Computed properties of TaNb2AsP2 (Imm2)

The starting structure is that of NbP (I4_1md), with 1/3 of the P replaced by As and 1/3 of the Nb replaced by Ta in one ordered arrangement.

Method
Our DFT code relaxed the cell in r2SCAN, with our DFT code's soft PAW datasets, plane waves to 500 eV, Gaussian smearing of 0.02 eV. A copy was also relaxed with the hybrid HSE06 (our DFT code) and PBEsol (our DFT code).

Computing times, on virtual CPUs of a shared AMD EPYC server
Method | k-points | One run
r2SCAN (our DFT code) | 8×8×8 | 2 min on 2 CPUs
r2SCAN (VASP) | 8×8×8 | not given
PBEsol (our DFT code) | 8×8×8 | 1.8 min on 1 CPU
rSCAN (VASP) | 8×8×8 | not given
HSE06 (our DFT code) | 5×5×5 | 96 s on 4 CPUs
r2SCAN0 (our DFT code) | 5×5×5 | 2.2 min on 6 CPUs
One run is the wall time to compute the 12-atom cell from scratch, at fixed geometry with those k-points, plus any analysis of its bands, orbitals and charges, which differs between methods. Semilocal runs correct the energies, forces and stresses of HSE06 (our DFT code) and r2SCAN0 (our DFT code) for a coarse k-mesh, and a single run's time leaves them out.

The formation energy's elemental references include orthorhombic P.

Properties
Property | Method and value
Formation energy (eV/atom) | r2SCAN gives −0.961, HSE06 gives −1.043, PBEsol gives −0.951
Volume per atom (Å³) | r2SCAN gives 16.43, HSE06 gives 16.16, PBEsol gives 16.04
Bulk modulus (GPa) | PBEsol gives 199
Shear modulus (GPa) | PBEsol gives 111
Debye temperature from elasticity (K) | PBEsol gives 468
Highest TO phonon at Γ (cm⁻¹) | r2SCAN gives 391, PBEsol gives 392

It has no band gap in r2SCAN. It has none in HSE06 either.

Stability
At 0 K, r2SCAN finds no imaginary vibration at the zone centre.

Structure
The crystal is orthorhombic (Imm2). Its primitive cell in POSCAR format:
TaNb2AsP2
1.0
0 -3.3686 0
-3.3705 0 0
1.6852 -1.6843 -17.362
P As Nb Ta
4 2 4 2
Direct
0.3034 0.6966 0.3933
0.7214 0.7786 0.5571
0.6398 0.3602 0.7205
0.0585 0.4415 0.8831
0.974 0.026 0.0519
0.3872 0.1128 0.2255
0.9166 0.5834 0.1668
0.1665 0.8335 0.6669
0.2484 0.2516 0.5033
0.5039 0.4961 0.9923
0.8298 0.1702 0.3405
0.5853 0.9147 0.8294